Relaxed structures: CaYZn4

Films of CaYZn4 with (100) faces were cut to different thicknesses. Each has the bulk's composition, and bare surfaces. Indices refer to the conventional cell of the ordered crystal (Immm). On the hexagonal axes of the simpler crystal in which Ca and Y aren't told apart, (100) is of the type {11-20}. The in-plane lattice was held at the bulk's, and all atoms relaxed.

CaYZn4 (Immm), relaxed in PBEsol:
{"group": "Immm", "cell": {"a": 4.401, "b": 7.137, "c": 7.611}, "sites": [["Ca", "2a", 0, 0, 0], ["Y", "2d", 0, 0.5, 0], ["Zn", "8l", 0, 0.2377, 0.3328]]}

CaYZn4 (Immm), relaxed in r2SCAN+SOC:
{"group": "Immm", "cell": {"a": 4.426, "b": 7.275, "c": 7.658}, "sites": [["Ca", "2a", 0, 0, 0], ["Y", "2d", 0, 0.5, 0], ["Zn", "8l", 0, 0.238, 0.3327]]}

The (100) surface of CaYZn4 (Immm), 4.4 Å film, relaxed in r2SCAN:
12
Lattice="7.2759 0 0 0 7.6591 0 0 0 15.2004" pbc="T T F"
Ca 3.638 3.83 6.113
Zn 1.262 1.3 6.519
Zn 6.014 1.3 6.519
Zn 1.262 6.359 6.519
Zn 6.014 6.359 6.519
Y 0 3.83 7.52
Y 3.638 0 7.681
Zn 2.376 2.529 8.681
Zn 4.9 2.529 8.681
Zn 2.376 5.13 8.681
Zn 4.9 5.13 8.681
Ca 0 0 9.088

The (100) surface of CaYZn4 (Immm), 4.4 Å film, relaxed in PBEsol:
12
Lattice="7.1369 0 0 0 7.6105 0 0 0 15.2004" pbc="T T F"
Ca 3.568 3.805 6.143
Zn 1.262 1.3 6.499
Zn 5.875 1.3 6.499
Zn 1.262 6.31 6.499
Zn 5.875 6.31 6.499
Y 0 3.805 7.482
Y 3.568 0 7.718
Zn 2.306 2.505 8.701
Zn 4.831 2.505 8.701
Zn 2.306 5.105 8.701
Zn 4.831 5.105 8.701
Ca 0 0 9.057

The (100) surface of CaYZn4 (Immm), 4.4 Å film, relaxed in r2SCAN+SOC:
12
Lattice="7.276 0 0 0 7.6572 0 0 0 15.2004" pbc="T T F"
Ca 3.638 3.829 6.113
Zn 1.262 1.299 6.522
Zn 6.014 1.299 6.522
Zn 1.262 6.358 6.522
Zn 6.014 6.358 6.522
Y 0 3.829 7.516
Y 3.638 0 7.685
Zn 2.376 2.529 8.679
Zn 4.9 2.529 8.679
Zn 2.376 5.128 8.679
Zn 4.9 5.128 8.679
Ca 0 0 9.088

The (100) surface of CaYZn4 (Immm), 6.6 Å film, relaxed in r2SCAN:
18
Lattice="7.2759 0 0 0 7.6591 0 0 0 17.4009" pbc="T T F"
Ca 3.638 3.83 6.218
Zn 1.597 1.262 6.577
Zn 5.679 1.262 6.577
Zn 1.597 6.397 6.577
Zn 5.679 6.397 6.577
Y 0 3.83 6.967
Ca 0 0 8.7
Y 3.638 0 8.7
Zn 2.228 2.597 8.7
Zn 5.048 2.597 8.7
Zn 2.228 5.062 8.7
Zn 5.048 5.062 8.7
Y 0 3.83 10.434
Zn 1.597 1.262 10.824
Zn 5.679 1.262 10.824
Zn 1.597 6.397 10.824
Zn 5.679 6.397 10.824
Ca 3.638 3.83 11.183

The (100) surface of CaYZn4 (Immm), 6.6 Å film, relaxed in PBEsol:
18
Lattice="7.1369 0 0 0 7.6105 0 0 0 17.4009" pbc="T T F"
Ca 3.568 3.805 6.211
Zn 1.569 1.258 6.576
Zn 5.567 1.258 6.576
Zn 1.569 6.352 6.576
Zn 5.567 6.352 6.576
Y 0 3.805 6.997
Ca 0 0 8.7
Y 3.568 0 8.7
Zn 2.197 2.579 8.7
Zn 4.94 2.579 8.7
Zn 2.197 5.032 8.7
Zn 4.94 5.032 8.7
Y 0 3.805 10.404
Zn 1.569 1.258 10.825
Zn 5.567 1.258 10.825
Zn 1.569 6.352 10.825
Zn 5.567 6.352 10.825
Ca 3.568 3.805 11.19

The (100) surface of CaYZn4 (Immm), 6.6 Å film, relaxed in r2SCAN+SOC:
18
Lattice="7.276 0 0 0 7.6572 0 0 0 17.4009" pbc="T T F"
Ca 3.638 3.829 6.215
Zn 1.598 1.262 6.575
Zn 5.678 1.262 6.575
Zn 1.598 6.395 6.575
Zn 5.678 6.395 6.575
Y 0 3.829 6.966
Ca 0 0 8.7
Y 3.638 0 8.7
Zn 2.229 2.596 8.7
Zn 5.047 2.596 8.7
Zn 2.229 5.061 8.7
Zn 5.047 5.061 8.7
Y 0 3.829 10.435
Zn 1.598 1.262 10.826
Zn 5.678 1.262 10.826
Zn 1.598 6.395 10.826
Zn 5.678 6.395 10.826
Ca 3.638 3.829 11.185

The (100) surface of CaYZn4 (Immm), 8.8 Å film, relaxed in r2SCAN:
24
Lattice="7.2759 0 0 0 7.6591 0 0 0 19.6013" pbc="T T F"
Y 0 3.83 6.481
Zn 1.357 1.22 6.615
Zn 5.919 1.22 6.615
Zn 1.357 6.44 6.615
Zn 5.919 6.44 6.615
Ca 3.638 3.83 6.694
Y 3.638 0 8.373
Zn 1.455 2.552 8.749
Zn 5.821 2.552 8.749
Zn 1.455 5.107 8.749
Zn 5.821 5.107 8.749
Ca 0 0 9.212
Ca 3.638 3.83 10.39
Zn 2.183 1.277 10.852
Zn 5.093 1.277 10.852
Zn 2.183 6.382 10.852
Zn 5.093 6.382 10.852
Y 0 3.83 11.228
Ca 0 0 12.907
Zn 2.281 2.61 12.987
Zn 4.995 2.61 12.987
Zn 2.281 5.049 12.987
Zn 4.995 5.049 12.987
Y 3.638 0 13.12

The (100) surface of CaYZn4 (Immm), 8.8 Å film, relaxed in PBEsol:
24
Lattice="7.1369 0 0 0 7.6105 0 0 0 19.6013" pbc="T T F"
Y 0 3.805 6.488
Zn 1.353 1.22 6.607
Zn 5.784 1.22 6.607
Zn 1.353 6.39 6.607
Zn 5.784 6.39 6.607
Ca 3.568 3.805 6.711
Y 3.568 0 8.386
Zn 1.423 2.536 8.752
Zn 5.714 2.536 8.752
Zn 1.423 5.075 8.752
Zn 5.714 5.075 8.752
Ca 0 0 9.205
Ca 3.568 3.805 10.396
Zn 2.145 1.269 10.849
Zn 4.992 1.269 10.849
Zn 2.145 6.341 10.849
Zn 4.992 6.341 10.849
Y 0 3.805 11.216
Ca 0 0 12.89
Zn 2.216 2.585 12.994
Zn 4.921 2.585 12.994
Zn 2.216 5.025 12.994
Zn 4.921 5.025 12.994
Y 3.568 0 13.113

The (100) surface of CaYZn4 (Immm), 8.8 Å film, relaxed in r2SCAN+SOC:
24
Lattice="7.276 0 0 0 7.6572 0 0 0 19.6013" pbc="T T F"
Y 0 3.829 6.48
Zn 1.357 1.219 6.614
Zn 5.919 1.219 6.614
Zn 1.357 6.438 6.614
Zn 5.919 6.438 6.614
Ca 3.638 3.829 6.693
Y 3.638 0 8.375
Zn 1.455 2.552 8.749
Zn 5.821 2.552 8.749
Zn 1.455 5.105 8.749
Zn 5.821 5.105 8.749
Ca 0 0 9.211
Ca 3.638 3.829 10.39
Zn 2.183 1.277 10.853
Zn 5.093 1.277 10.853
Zn 2.183 6.38 10.853
Zn 5.093 6.38 10.853
Y 0 3.829 11.226
Ca 0 0 12.909
Zn 2.281 2.609 12.987
Zn 4.995 2.609 12.987
Zn 2.281 5.048 12.987
Zn 4.995 5.048 12.987
Y 3.638 0 13.121
